Relaxed structures from a DFT study of interstitial P in AlN (P63mc)

They can include metastable forms and reference structures, such as a clean host or a free molecule. Learned potentials proposed many of the starting structures, and made any amorphous part.

A periodic cell (Al32N32P, charge -3), relaxed in DD-RSH-CAM:
65
Lattice="7.7677 2.6908 -4.9791 -1.5535 8.0724 -4.9791 7.7677 2.6908 4.9791" pbc="T T T"
N 8.034 9.82 -8.007
P 5.083 9.655 -7.875
Al 6.794 8.665 -7.218
N 10.856 11.611 -5.689
N 7.853 6.248 -5.558
N 4.715 6.27 -5.55
N 9.416 8.955 -5.558
N 3.09 8.968 -5.544
N 6.407 8.887 -5.396
Al 4.724 9.859 -5.123
Al 3.166 7.179 -4.992
Al 9.394 7.163 -4.991
Al 12.274 12.675 -5.014
Al 7.77 4.462 -4.933
Al 0.006 7.138 -4.911
Al 6.271 7.101 -4.9
Al 7.886 9.898 -4.9
Al 10.922 9.919 -4.935
Al 4.673 4.357 -4.822
N 1.664 4.451 -3.076
N 7.792 4.539 -3.051
N 10.86 4.523 -3.108
N 9.336 7.197 -3.102
N 12.413 7.215 -3.107
N 3.2 7.257 -3.109
N 4.682 9.884 -3.146
N 10.866 9.865 -3.052
N 6.293 7.212 -3.031
N 14.181 9.704 -3.028
N 7.8 9.824 -3.032
N 4.674 4.846 -2.915
Al 3.316 3.495 -2.599
Al 3.101 9.02 -2.56
Al 9.351 3.566 -2.46
Al 6.109 3.723 -2.515
Al 1.79 6.249 -2.482
Al 7.816 6.302 -2.454
Al 10.88 6.305 -2.507
Al 6.233 8.987 -2.503
Al 9.351 8.962 -2.455
Al 12.487 9.001 -2.46
Al 10.731 11.734 -2.52
Al 4.724 6.499 -2.371
N 10.836 6.33 -0.666
N 14.039 6.363 -0.709
N 3.169 3.582 -0.618
N 6.233 3.648 -0.563
N 9.381 3.589 -0.571
N 7.805 6.293 -0.565
N 6.247 8.979 -0.629
N 9.352 8.974 -0.566
N 1.527 0.849 -0.484
N 4.714 6.368 -0.486
Al 3.104 1.796 -0.022
Al 4.683 4.53 -0.021
Al 7.82 4.476 -0.011
Al 9.361 7.183 0.006
Al 6.275 7.233 0.068
Al 11.014 4.58 0.156
N 12.44 5.399 1.173
N 7.768 4.407 1.872
N 10.589 4.337 2.066
Al 6.192 3.612 2.42
Al 7.937 6.133 2.497
Al 9.185 3.466 2.61

A periodic cell (Al32N32P, charge -4, net moment 1 μB), relaxed in DD-RSH-CAM:
65
Lattice="7.7677 2.6908 -4.9791 -1.5535 8.0724 -4.9791 7.7677 2.6908 4.9791" pbc="T T T"
N 8.037 9.902 -8.062
P 5.141 9.62 -7.845
Al 6.89 8.609 -7.197
N 10.867 11.615 -5.683
N 7.838 6.223 -5.511
N 4.706 6.267 -5.546
N 3.083 8.967 -5.533
N 9.431 8.981 -5.511
N 6.367 8.91 -5.353
Al 4.716 9.864 -5.106
Al 3.151 7.172 -4.975
Al 9.371 7.176 -4.996
Al 12.293 12.665 -4.989
Al 7.77 4.453 -4.928
Al 6.264 7.113 -4.899
Al 0.008 7.155 -4.928
Al 7.872 9.898 -4.899
Al 10.929 9.924 -4.928
Al 4.687 4.35 -4.819
N 1.743 4.405 -3.138
N 10.861 4.533 -3.111
N 3.161 7.232 -3.093
N 9.332 7.199 -3.1
N 12.405 7.208 -3.112
N 14.111 9.66 -3.083
N 4.664 9.894 -3.131
N 7.791 4.535 -3.044
N 6.276 7.214 -3.026
N 7.79 9.838 -3.026
N 10.868 9.866 -3.044
N 4.705 4.832 -2.922
Al 3.337 3.485 -2.612
Al 3.089 9.007 -2.554
Al 0.164 3.553 -2.459
Al 9.349 3.578 -2.464
Al 6.125 3.694 -2.515
Al 1.691 6.198 -2.459
Al 7.804 6.301 -2.466
Al 10.882 6.304 -2.517
Al 6.221 8.995 -2.514
Al 9.345 8.971 -2.466
Al 12.477 8.995 -2.464
Al 10.764 11.731 -2.517
Al 4.698 6.487 -2.384
N 10.862 6.315 -0.681
N 14.042 6.353 -0.704
N 3.16 3.587 -0.623
N 9.379 3.598 -0.567
N 6.23 3.653 -0.553
N 7.808 6.298 -0.582
N 6.245 8.981 -0.638
N 9.35 8.969 -0.582
N 1.525 0.864 -0.51
N 4.701 6.364 -0.51
Al 3.096 1.799 -0.024
Al 4.676 4.536 -0.024
Al 7.818 4.492 0.005
Al 9.381 7.17 -0.02
Al 6.261 7.223 0.051
Al 11.029 4.573 0.16
N 12.475 5.383 1.183
N 7.771 4.454 1.887
N 10.62 4.317 2.057
Al 6.198 3.63 2.425
Al 9.184 3.495 2.596

A periodic cell (Al32N32P, charge -2, net moment 1 μB), relaxed in DD-RSH-CAM:
65
Lattice="7.7677 2.6908 -4.9791 -1.5535 8.0724 -4.9791 7.7677 2.6908 4.9791" pbc="T T T"
N 7.979 9.829 -8.014
P 4.954 9.756 -7.93
Al 6.698 8.721 -7.261
N 10.873 11.588 -5.708
N 7.846 6.26 -5.551
N 9.401 8.954 -5.552
N 4.716 6.261 -5.547
N 3.082 8.962 -5.528
N 6.365 8.91 -5.437
Al 4.706 9.87 -5.101
Al 12.35 12.626 -5.15
Al 3.163 7.162 -4.984
Al 9.392 7.165 -4.976
Al 7.784 4.472 -4.938
Al 0.013 7.143 -4.928
Al 6.266 7.114 -4.917
Al 7.871 9.894 -4.916
Al 10.921 9.9 -4.945
Al 4.729 4.358 -4.835
N 1.653 4.459 -3.058
N 10.863 4.523 -3.09
N 3.178 7.232 -3.109
N 9.358 7.191 -3.077
N 12.412 7.214 -3.086
N 4.68 9.885 -3.137
N 10.861 9.862 -3.055
N 7.806 4.56 -3.048
N 6.283 7.203 -3.044
N 7.8 9.837 -3.043
N 14.143 9.751 -3.035
N 4.667 4.794 -2.945
Al 3.285 3.51 -2.551
Al 3.099 9 -2.574
Al 0.141 3.481 -2.473
Al 9.349 3.576 -2.455
Al 1.744 6.255 -2.475
Al 7.826 6.322 -2.453
Al 10.896 6.295 -2.463
Al 6.24 8.982 -2.526
Al 9.345 8.957 -2.456
Al 12.476 9 -2.454
Al 10.684 11.675 -2.471
Al 6.165 3.812 -2.44
Al 4.707 6.468 -2.395
N 14.062 6.355 -0.718
N 6.256 8.971 -0.651
N 3.17 3.582 -0.603
N 9.387 3.59 -0.568
N 7.819 6.299 -0.563
N 10.89 6.296 -0.588
N 9.355 8.963 -0.567
N 1.538 0.857 -0.498
N 6.239 3.663 -0.533
N 4.714 6.349 -0.505
Al 3.101 1.8 0.004
Al 4.677 4.529 0.01
Al 7.838 4.491 0.006
Al 6.274 7.221 0.049
Al 9.378 7.175 0.028
Al 11.033 4.521 0.142
N 12.596 5.274 1.201
N 7.769 4.441 1.879
N 10.605 4.376 2.04
Al 6.202 3.623 2.412
Al 9.192 3.493 2.593

A periodic cell (Al32N32P, net moment 1 μB), relaxed in HSE06:
65
Lattice="7.7677 2.6908 -4.9791 -1.5535 8.0724 -4.9791 7.7677 2.6908 4.9791" pbc="T T T"
N 4.703 9.869 -8.036
Al 6.268 8.993 -7.455
Al 3.198 8.927 -7.412
N 4.656 6.258 -5.565
N 7.739 6.289 -5.581
N 3.189 8.904 -5.554
N 9.338 8.869 -5.575
N 10.95 11.66 -5.574
N 6.254 8.97 -5.532
Al 7.71 4.495 -5.087
Al 4.645 4.487 -4.972
Al 9.304 7.105 -4.957
Al 6.184 7.152 -4.973
Al 4.679 9.873 -4.96
Al 10.828 9.87 -4.978
Al 12.461 12.572 -4.957
Al 3.124 7.142 -4.939
Al 7.846 9.595 -4.764
N 8.244 11.362 -4.685
Al 9.366 3.539 -3.21
N 7.694 4.504 -3.208
N 0.032 7.054 -3.245
N 1.55 4.443 -3.077
N 4.649 4.495 -3.082
N 6.178 7.146 -3.083
N 9.319 7.103 -3.056
N 10.865 9.849 -3.08
N 4.675 9.855 -3.078
N 3.101 7.156 -3.045
N 12.389 7.163 -3.044
N 13.953 9.872 -3.045
N 7.772 9.685 -2.871
Al -0.014 3.605 -2.475
Al 6.199 3.593 -2.487
Al 1.543 6.244 -2.504
Al 10.861 6.185 -2.476
Al 4.647 6.263 -2.461
Al 7.735 6.254 -2.488
Al 3.112 8.961 -2.504
Al 12.415 8.954 -2.475
Al 3.117 3.63 -2.444
Al 6.162 8.905 -2.445
Al 9.383 8.877 -2.433
P 8.969 3.768 -1.047
N 3.061 3.596 -0.586
N 6.028 3.589 -0.573
N 10.874 6.21 -0.553
N 4.625 6.276 -0.559
N 13.938 6.264 -0.602
N 7.654 6.404 -0.574
N 9.398 8.896 -0.575
N 6.164 8.97 -0.586
N 1.56 0.87 -0.497
Al 3.192 1.793 -0.16
Al 7.79 9.759 -0.16
Al 4.536 4.495 0.045
Al 9.304 7.121 0.019
Al 6.123 7.243 0.045
Al 7.367 4.693 0.1
Al 11.129 4.518 0.215
N 3.21 1.793 1.734
N 7.71 4.495 1.937
N 11.014 4.537 2.109
Al 9.371 3.536 2.223
Al 6.172 3.557 2.504

A periodic cell (Al32N32P, charge +1), relaxed in r2SCAN:
65
Lattice="7.7677 2.6908 -4.9791 -1.5535 8.0724 -4.9791 7.7677 2.6908 4.9791" pbc="T T T"
Al 8.377 11.316 -8.405
N 4.673 9.884 -8.037
Al 6.224 8.974 -7.454
N 3.197 8.924 -5.634
N 6.229 8.989 -5.553
N 9.271 9.002 -5.554
N 4.667 6.273 -5.527
N 7.756 6.271 -5.495
N 10.82 11.683 -5.544
Al 3.122 7.159 -4.981
Al 10.841 9.874 -4.978
Al 4.649 4.493 -4.94
Al 7.718 4.498 -4.891
Al 6.201 7.189 -4.946
Al 9.291 7.196 -4.948
Al 4.675 9.87 -4.937
Al 7.731 9.873 -4.916
Al 12.399 12.571 -4.942
N 0.053 6.911 -3.247
N 4.621 4.494 -3.051
N 3.076 7.183 -3.066
N 6.185 7.206 -3.054
N 9.295 7.196 -3.08
N 10.882 9.857 -3.096
N 1.533 4.431 -3.044
N 12.375 7.17 -3.005
N 4.73 9.893 -3.046
N 7.781 9.886 -2.995
N 13.939 9.861 -3.012
N 7.562 4.567 -2.935
Al 3.088 3.611 -2.486
Al 1.573 6.194 -2.46
Al 4.653 6.279 -2.464
Al 3.218 8.981 -2.471
Al 6.21 8.97 -2.48
Al 9.361 8.959 -2.505
Al 10.923 11.619 -2.509
Al -0.036 3.608 -2.405
Al 6.102 3.572 -2.395
Al 10.788 6.182 -2.45
Al 7.736 6.374 -2.386
Al 12.403 8.95 -2.44
P 9.034 4.372 -1.922
N 3.079 3.672 -0.62
N 4.617 6.286 -0.568
N 6.124 8.934 -0.603
N 9.368 8.915 -0.626
N 6.15 3.603 -0.497
N 7.685 6.326 -0.466
N 10.882 6.267 -0.518
N 13.973 6.279 -0.519
N 1.615 0.847 -0.346
N 9.144 3.673 -0.34
Al 3.307 1.908 -0.198
Al 7.739 9.633 -0.138
Al 9.312 7.146 0.045
Al 4.6 4.516 0.082
Al 10.867 4.519 0.117
Al 6.126 7.184 0.078
Al 7.593 4.566 0.238
N 3.482 1.858 1.621
N 10.87 4.465 2.015
N 7.732 4.491 2.089
Al 6.156 3.587 2.573
Al 9.306 3.586 2.592

A periodic cell (Al32N32P, net moment 1 μB), relaxed in DD-RSH-CAM:
65
Lattice="7.7677 2.6908 -4.9791 -1.5535 8.0724 -4.9791 7.7677 2.6908 4.9791" pbc="T T T"
N 4.701 9.869 -8.036
Al 6.266 8.993 -7.456
Al 3.195 8.93 -7.412
N 4.657 6.258 -5.563
N 7.739 6.287 -5.581
N 3.188 8.906 -5.556
N 9.341 8.867 -5.574
N 10.952 11.66 -5.574
N 6.255 8.968 -5.532
Al 7.709 4.495 -5.08
Al 4.646 4.487 -4.97
Al 9.305 7.104 -4.959
Al 6.186 7.152 -4.97
Al 4.679 9.873 -4.959
Al 10.831 9.868 -4.977
Al 12.462 12.573 -4.959
Al 3.124 7.142 -4.942
Al 7.85 9.594 -4.766
N 8.248 11.36 -4.691
Al 9.368 3.537 -3.206
N 7.697 4.502 -3.204
N 0.032 7.053 -3.243
N 1.549 4.443 -3.076
N 4.649 4.494 -3.08
N 6.18 7.147 -3.08
N 9.319 7.104 -3.057
N 10.865 9.849 -3.078
N 4.675 9.856 -3.076
N 3.102 7.155 -3.049
N 12.389 7.164 -3.046
N 13.952 9.872 -3.046
N 7.772 9.686 -2.878
Al -0.016 3.603 -2.474
Al 6.199 3.593 -2.487
Al 1.545 6.244 -2.505
Al 10.861 6.187 -2.477
Al 4.648 6.263 -2.462
Al 7.736 6.254 -2.488
Al 3.113 8.96 -2.505
Al 12.414 8.954 -2.473
Al 3.117 3.626 -2.447
Al 6.165 8.907 -2.446
Al 9.38 8.879 -2.433
P 8.966 3.771 -1.033
N 3.06 3.593 -0.589
N 6.025 3.591 -0.572
N 10.876 6.21 -0.553
N 4.626 6.276 -0.559
N 13.94 6.265 -0.601
N 7.651 6.406 -0.572
N 9.397 8.896 -0.578
N 6.166 8.973 -0.589
N 1.56 0.87 -0.487
Al 3.191 1.793 -0.154
Al 7.791 9.758 -0.154
Al 4.533 4.493 0.043
Al 9.304 7.122 0.021
Al 6.124 7.247 0.043
Al 7.358 4.698 0.098
Al 11.131 4.515 0.213
N 3.209 1.792 1.736
N 7.707 4.496 1.931
N 11.013 4.535 2.101
Al 9.37 3.536 2.211
Al 6.173 3.558 2.505

A periodic cell (Al32N32P, charge +2, atomic moments summing to 0.6 μB), relaxed in r2SCAN:
65
Lattice="7.7677 2.6908 -4.9791 -1.5535 8.0724 -4.9791 7.7677 2.6908 4.9791" pbc="T T T"
N 4.599 9.675 -8.32
N 7.795 9.862 -8.062
Al 6.204 9.021 -7.457
N 4.661 6.36 -5.615
N 3.154 9.023 -5.575
N 9.32 8.967 -5.576
N 10.821 11.619 -5.636
N 7.787 6.294 -5.514
N 6.22 8.959 -5.51
Al 12.441 12.362 -5.196
Al 7.842 4.516 -5.049
Al 0.033 7.166 -4.967
Al 3.11 7.217 -4.988
Al 6.223 7.17 -4.955
Al 9.34 7.199 -4.959
Al 7.793 9.865 -4.952
Al 10.861 9.853 -4.986
Al 4.685 9.795 -4.839
Al 5.935 3.448 -3.515
N 4.537 4.544 -3.223
N 1.546 4.487 -3.065
N 10.882 4.499 -3.097
N 3.113 7.182 -3.1
N 6.214 7.161 -3.069
N 9.308 7.168 -3.071
N 10.859 9.85 -3.093
N 7.789 9.88 -3.067
N 14.002 9.896 -3.06
N 7.721 4.482 -3.01
N 12.438 7.189 -3.022
N 4.671 9.876 -2.97
Al 9.422 3.547 -2.456
Al 3.092 3.605 -2.481
Al 1.571 6.275 -2.492
Al 4.657 6.282 -2.498
Al 10.855 6.277 -2.505
Al 3.081 8.949 -2.514
Al 6.269 8.949 -2.503
Al 9.331 8.962 -2.486
Al 12.438 9.024 -2.516
Al 10.871 11.631 -2.511
Al 0.002 3.655 -2.418
Al 7.761 6.324 -2.44
P 7.128 3.319 -1.711
N 3.149 3.618 -0.58
N 4.678 6.287 -0.59
N 10.83 6.275 -0.625
N 6.294 8.934 -0.637
N 9.351 8.988 -0.593
N 1.596 0.896 -0.549
N 9.348 3.627 -0.518
N 7.792 6.287 -0.546
N 13.948 6.273 -0.442
N 6.354 3.693 -0.302
Al 12.261 7.309 -0.149
Al 3.144 1.824 -0.004
Al 10.918 4.509 0.017
Al 6.236 7.177 0.027
Al 9.323 7.215 0.018
Al 4.652 4.542 0.054
Al 7.936 4.627 0.263
N 10.892 4.503 1.915
N 7.801 4.515 2.094
Al 6.215 3.61 2.542
Al 9.376 3.575 2.541

A periodic cell (Al32N32P, charge +2, atomic moments summing to 0.6 μB), relaxed in r2SCAN:
65
Lattice="7.7677 2.6908 -4.9791 -1.5535 8.0724 -4.9791 7.7677 2.6908 4.9791" pbc="T T T"
N 7.774 9.724 -8.212
N 4.667 9.877 -8.066
Al 6.209 8.972 -7.477
N 4.66 6.279 -5.561
N 3.179 8.932 -5.63
N 6.219 8.997 -5.574
N 9.272 9.014 -5.58
N 10.817 11.68 -5.573
N 7.755 6.303 -5.528
Al 7.697 4.524 -5.051
Al 4.656 4.51 -4.954
Al 3.111 7.163 -4.986
Al 6.187 7.197 -4.983
Al 9.305 7.212 -4.983
Al 4.664 9.869 -4.966
Al 10.842 9.877 -4.994
Al 12.401 12.556 -4.974
Al 7.733 9.845 -4.925
Al 9.579 3.406 -3.521
N 1.537 4.476 -3.07
N 4.671 4.496 -3.066
N 3.092 7.171 -3.084
N 6.192 7.183 -3.088
N 9.307 7.191 -3.102
N 12.392 7.174 -3.053
N 4.664 9.878 -3.074
N 10.874 9.862 -3.108
N 13.951 9.867 -3.055
N 7.789 4.44 -3.009
N 7.76 9.873 -3.02
Al 3.101 3.637 -2.504
Al 10.835 6.24 -2.485
Al 1.551 6.266 -2.497
Al 4.648 6.283 -2.482
Al 7.743 6.388 -2.459
Al 3.129 8.962 -2.511
Al 6.177 8.965 -2.508
Al 9.351 8.964 -2.519
Al 12.408 8.961 -2.473
Al 10.923 11.622 -2.509
Al -0.025 3.639 -2.438
Al 6.163 3.56 -2.445
P 9.097 4.528 -1.715
N 3.083 3.663 -0.638
N 4.617 6.285 -0.589
N 6.136 8.931 -0.63
N 9.358 8.917 -0.638
N 6.169 3.604 -0.546
N 7.695 6.293 -0.517
N 10.892 6.273 -0.539
N 13.957 6.273 -0.546
N 1.573 0.863 -0.446
N 9.157 3.668 -0.305
Al 3.27 1.887 -0.223
Al 7.746 9.65 -0.158
Al 4.607 4.514 0.031
Al 6.124 7.183 0.038
Al 9.32 7.157 0.025
Al 10.932 4.535 0.143
Al 7.547 4.56 0.259
N 3.296 1.827 1.638
N 10.875 4.48 2.013
N 7.721 4.5 2.09
Al 6.142 3.57 2.548
Al 9.303 3.581 2.54
